Crystal record: Sc6As2Se3S (C2)

Sc6As2Se3S was modelled from Sc3AsSe2 (Immm) by replacing 25% of the Se by S in an ordered pattern.

Method
The geometry is from r2SCAN (our DFT code, 500 eV cutoff) under symmetry constraints. Values from the hybrid HSE03 (our DFT code) and PBEsol (our DFT code) follow a separate relaxation.

Computing times, on virtual CPUs of a shared AMD EPYC server
Method | k-points | One run
r2SCAN (our DFT code) | 5×5×5 | 2 min on 1 CPU
PBEsol (our DFT code) | 5×5×5 | 64 s on 1 CPU
r2SCAN+rVV10 (VASP) | 5×5×5 | not given
HSE03 (our DFT code) | 5×5×5 | 3.3 min on 6 CPUs
One run is the wall time to compute the 12-atom cell from scratch, at fixed geometry with those k-points, plus any analysis of its bands, orbitals and charges, which differs between methods.

The formation energy's elemental references include the S8 molecule. HSE03 tends to make a metal's bands too wide and its moments too large, so a GGA is often nearer to measurement. HSE03 is the screened hybrid HSE with about the range that was first printed for it, which is shorter than HSE06's. The density of states is a broadened average over interpolated bands, and can be 20% or more from the value at the Fermi level itself.

Structure
The crystal is monoclinic (C2). Its primitive cell in POSCAR format:
Sc6As2Se3S
1.0
3.838 5.4207 0
3.8418 -5.4234 0
-1.919 -2.7103 -5.7607
Sc As S Se
6 2 1 3
Direct
0.984 0.9921 0.9871
0.5031 0.5079 0.9871
0.1725 0.5068 0.3277
0.6552 0.9932 0.3277
0.3547 0.9925 0.6843
0.8296 0.5075 0.6843
0.2493 0.75 0.9986
0.7533 0.25 0.0067
0.5812 0.75 0.6625
0.0815 0.25 0.663
0.9196 0.75 0.3393
0.4159 0.25 0.3318

Stability
At 0 K, PBEsol finds no imaginary vibration at the zone centre.

Properties
Property | Method and value
Formation energy (eV/atom) | r2SCAN gives −1.849, PBEsol gives −1.686
Volume per atom (Å³) | r2SCAN gives 19.99, HSE03 gives 19.83, PBEsol gives 19.28
Bulk modulus (GPa) | r2SCAN gives 90, PBEsol gives 93
Density of states within 0.4 eV of E_F (states/eV per atom) | r2SCAN gives 0.46, HSE03 gives 0.39, PBEsol gives 0.45
Shear modulus (GPa) | r2SCAN gives 55, PBEsol gives 55
Debye temperature from elasticity (K) | r2SCAN gives 415, PBEsol gives 410

It has no band gap in r2SCAN, and the states at the Fermi level are mainly Sc d. It has none in HSE03 either.